Relaxed structures: Sn

Films of Sn with (101) faces were cut to different thicknesses. Each has the bulk's composition, and bare surfaces. The in-plane lattice was held at the bulk's, and all atoms relaxed.

Sn (I4/mmm), relaxed in r2SCAN:
{"group": "I4/mmm", "cell": {"a": 4.053, "c": 3.314}, "sites": [["Sn", "2a", 0, 0, 0]]}

Sn (I4/mmm), relaxed in r2SCAN+SOC:
{"group": "I4/mmm", "cell": {"a": 4.053, "c": 3.314}, "sites": [["Sn", "2a", 0, 0, 0]]}

The (101) surface of Sn (I4/mmm), 7.7 Å film, relaxed in r2SCAN:
3
Lattice="3.3102 0.0292 0 -0.8572 3.1974 0 0 0 18.1289" pbc="T T F"
Sn 1.111 1.701 6.687
Sn 2.66 0.523 9.064
Sn 0.042 2.514 11.442

The (101) surface of Sn (I4/mmm), 7.7 Å film, relaxed in PBEsol:
3
Lattice="3.2613 0.0001 0 -0.8721 3.1426 0 0 0 18.1289" pbc="T T F"
Sn 1.024 1.701 6.679
Sn 2.617 0.49 9.064
Sn 0.076 2.422 11.45

The (101) surface of Sn (I4/mmm), 7.7 Å film, relaxed in r2SCAN+SOC:
3
Lattice="3.3098 0.0292 0 -0.8571 3.1971 0 0 0 18.1289" pbc="T T F"
Sn 1.113 1.699 6.687
Sn 2.66 0.523 9.064
Sn 0.04 2.515 11.441

The (101) surface of Sn (I4/mmm), 10.3 Å film, relaxed in r2SCAN:
4
Lattice="3.3102 0.0292 0 -0.8572 3.1974 0 0 0 20.6933" pbc="T T F"
Sn 0.838 1.909 6.566
Sn 2.649 0.532 8.939
Sn 0.263 2.345 11.754
Sn 2.074 0.969 14.127

The (101) surface of Sn (I4/mmm), 10.3 Å film, relaxed in PBEsol:
4
Lattice="3.2613 0.0001 0 -0.8721 3.1426 0 0 0 20.6933" pbc="T T F"
Sn 0.783 1.884 6.517
Sn 2.596 0.506 9.002
Sn 0.248 2.291 11.692
Sn 2.062 0.912 14.177

The (101) surface of Sn (I4/mmm), 10.3 Å film, relaxed in r2SCAN+SOC:
4
Lattice="3.3098 0.0292 0 -0.8571 3.1971 0 0 0 20.6933" pbc="T T F"
Sn 0.839 1.907 6.563
Sn 2.647 0.533 8.936
Sn 0.264 2.344 11.757
Sn 2.073 0.97 14.13

The (101) surface of Sn (I4/mmm), 12.8 Å film, relaxed in r2SCAN:
5
Lattice="3.3102 0.0292 0 -0.8572 3.1974 0 0 0 23.2578" pbc="T T F"
Sn 1.227 1.613 6.573
Sn 2.898 0.343 8.962
Sn 0.252 2.354 11.629
Sn 1.773 1.198 14.296
Sn -0.723 3.095 16.685

The (101) surface of Sn (I4/mmm), 12.8 Å film, relaxed in PBEsol:
5
Lattice="3.2613 0.0001 0 -0.8721 3.1426 0 0 0 23.2578" pbc="T T F"
Sn 0.972 1.741 6.553
Sn 2.741 0.395 8.993
Sn 0.228 2.306 11.629
Sn 1.848 1.075 14.265
Sn -0.516 2.872 16.705

The (101) surface of Sn (I4/mmm), 12.8 Å film, relaxed in r2SCAN+SOC:
5
Lattice="3.3098 0.0292 0 -0.8571 3.1971 0 0 0 23.2578" pbc="T T F"
Sn 1.223 1.616 6.578
Sn 2.892 0.347 8.965
Sn 0.252 2.354 11.629
Sn 1.778 1.193 14.293
Sn -0.72 3.093 16.68

The (101) surface of Sn (I4/mmm), 15.4 Å film, relaxed in r2SCAN:
6
Lattice="3.3102 0.0292 0 -0.8572 3.1974 0 0 0 25.8222" pbc="T T F"
Sn 1.068 1.734 6.72
Sn 2.779 0.433 9.082
Sn 0.312 2.309 11.618
Sn 1.95 1.063 14.204
Sn -0.517 2.938 16.74
Sn 1.195 1.637 19.102

The (101) surface of Sn (I4/mmm), 15.4 Å film, relaxed in PBEsol:
6
Lattice="3.2613 0.0001 0 -0.8721 3.1426 0 0 0 25.8222" pbc="T T F"
Sn 0.889 1.804 6.692
Sn 2.606 0.499 9.097
Sn 0.237 2.299 11.621
Sn 1.963 0.987 14.201
Sn -0.406 2.788 16.725
Sn 1.311 1.483 19.13

The (101) surface of Sn (I4/mmm), 15.4 Å film, relaxed in r2SCAN+SOC:
6
Lattice="3.3098 0.0292 0 -0.8571 3.1971 0 0 0 25.8222" pbc="T T F"
Sn 1.071 1.732 6.713
Sn 2.775 0.436 9.078
Sn 0.314 2.307 11.618
Sn 1.948 1.064 14.205
Sn -0.513 2.935 16.744
Sn 1.192 1.64 19.109
